Relaxed structures: MnFe4Co3

A uniaxial stress strained MnFe4Co3 along [001]. Positive strain is tensile. Indices refer to the conventional cell of the ordered crystal (Pm). The atoms and the rest of the lattice relaxed, so that the only stress is the imposed one.

MnFe4Co3 (Pm), -0.5% uniaxial strain along [001], spin-polarized, relaxed in PBEsol (GPAW):
{"group": "Pm", "cell": {"a": 4.848, "b": 3.978, "c": 4.863, "beta": 109.43}, "sites": [["Co", "1a", 0.998, 0, 0.9994], ["Co", "1b", 0.2521, 0.5, 0.2509], ["Co", "1b", 0.7531, 0.5, 0.2518], ["Fe", "1a", 0.4982, 0, 0.4974], ["Fe", "1a", 0.9997, 0, 0.4994], ["Fe", "1b", 0.2497, 0.5, 0.75], ["Fe", "1b", 0.7502, 0.5, 0.7527], ["Mn", "1a", 0.4991, 0, 0.9984]]}

MnFe4Co3 (Pm), -1% uniaxial strain along [001], spin-polarized, relaxed in PBEsol (GPAW):
{"group": "Pm", "cell": {"a": 4.823, "b": 3.983, "c": 4.866, "beta": 109.32}, "sites": [["Co", "1a", 0.998, 0, 0.9994], ["Co", "1b", 0.2522, 0.5, 0.251], ["Co", "1b", 0.7531, 0.5, 0.2517], ["Fe", "1a", 0.4983, 0, 0.4975], ["Fe", "1a", 0.9997, 0, 0.4993], ["Fe", "1b", 0.2497, 0.5, 0.7501], ["Fe", "1b", 0.7501, 0.5, 0.7526], ["Mn", "1a", 0.499, 0, 0.9984]]}

MnFe4Co3 (Pm), -1.5% uniaxial strain along [001], spin-polarized, relaxed in PBEsol (GPAW):
{"group": "Pm", "cell": {"a": 4.799, "b": 3.987, "c": 4.868, "beta": 109.21}, "sites": [["Co", "1a", 0.998, 0, 0.9994], ["Co", "1b", 0.2522, 0.5, 0.2511], ["Co", "1b", 0.7531, 0.5, 0.2515], ["Fe", "1a", 0.4984, 0, 0.4976], ["Fe", "1a", 0.9997, 0, 0.4993], ["Fe", "1b", 0.2497, 0.5, 0.7502], ["Fe", "1b", 0.7501, 0.5, 0.7526], ["Mn", "1a", 0.4988, 0, 0.9984]]}

MnFe4Co3 (Pm), -1.5% uniaxial strain along [001], other dimensions held, spin-polarized, relaxed in PBEsol (GPAW):
{"group": "Pm", "cell": {"a": 4.799, "b": 3.974, "c": 4.853, "beta": 109.26}, "sites": [["Co", "1a", 0.9978, 0, 0.9994], ["Co", "1b", 0.2522, 0.5, 0.2511], ["Co", "1b", 0.753, 0.5, 0.2514], ["Fe", "1a", 0.4987, 0, 0.4977], ["Fe", "1a", 0.9999, 0, 0.4993], ["Fe", "1b", 0.2497, 0.5, 0.7503], ["Fe", "1b", 0.75, 0.5, 0.7524], ["Mn", "1a", 0.4987, 0, 0.9984]]}
